Relaxed structures: SnPtS2Se2

Shear strain was applied to SnPtS2Se2 between [11-20] and [0001]. The strain is the decrease of the right angle between them, in hundredths of a radian. Only the atoms relaxed in the strained cells.

SnPtS2Se2 (P3m1), +1.12% shear strain between [11-20] and [0001], relaxed in rev-vdW-DF2 (VASP):
6
Lattice="1.8607 0.0104 3.2228 1.8607 0.0104 -3.2228 0.0619 11.0207 0" pbc="T T T"
Se 1.856 1.592 -1.074
Se 1.888 6.784 -1.074
Pt 0.033 5.473 0
Sn 3.782 10.992 0
S 1.9 4.309 1.074
S 1.923 9.485 1.074

SnPtS2Se2 (P3m1), +2.25% shear strain between [11-20] and [0001], relaxed in rev-vdW-DF2 (VASP):
6
Lattice="1.8607 0.0209 3.2228 1.8607 0.0209 -3.2228 0.1243 11.0207 0" pbc="T T T"
Se 1.851 1.603 -1.074
Se 1.915 6.794 -1.074
Pt 0.067 5.473 0
Sn 3.843 11.013 0
S 1.939 4.32 1.074
S 1.985 9.495 1.073

SnPtS2Se2 (P3m1), +3.38% shear strain between [11-20] and [0001], relaxed in rev-vdW-DF2 (VASP):
6
Lattice="1.8607 0.0314 3.2228 1.8607 0.0314 -3.2228 0.1867 11.0207 0" pbc="T T T"
Se 1.843 1.613 -1.072
Se 1.944 6.805 -1.074
Pt 0.103 5.473 0
Sn 3.901 11.034 0
S 1.981 4.331 1.073
S 2.046 9.505 1.073
